Relaxed structures: NbTiAlC

The Ti and Nb atoms of NbTiAlC were arranged in different patterns on the sites that they share. All patterns used one cell of 16 atoms with 8 of these sites, and the atoms and the lattice relaxed.

NbTiAlC (P63mc), relaxed in PBEsol (Quantum ESPRESSO):
{"group": "P6_3mc", "cell": {"a": 3.049, "c": 13.809}, "sites": [["Al", "2b", "1/3", "2/3", 0.2483], ["C", "2a", 0, 0, 0.004], ["Nb", "2b", "1/3", "2/3", 0.912], ["Ti", "2b", "1/3", "2/3", 0.5858]]}

NbTiAlC (P-6m2), relaxed in PBEsol (Quantum ESPRESSO):
{"group": "P-6m2", "cell": {"a": 3.049, "c": 27.613}, "sites": [["Al", "1c", "1/3", "2/3", 0], ["Al", "1d", "1/3", "2/3", 0.5], ["Al", "2i", "2/3", "1/3", 0.2502], ["C", "2g", 0, 0, 0.1223], ["C", "2g", 0, 0, 0.3723], ["Nb", "2h", "1/3", "2/3", 0.1684], ["Nb", "2i", "2/3", "1/3", 0.4184], ["Ti", "2h", "1/3", "2/3", 0.3314], ["Ti", "2i", "2/3", "1/3", 0.0815]]}
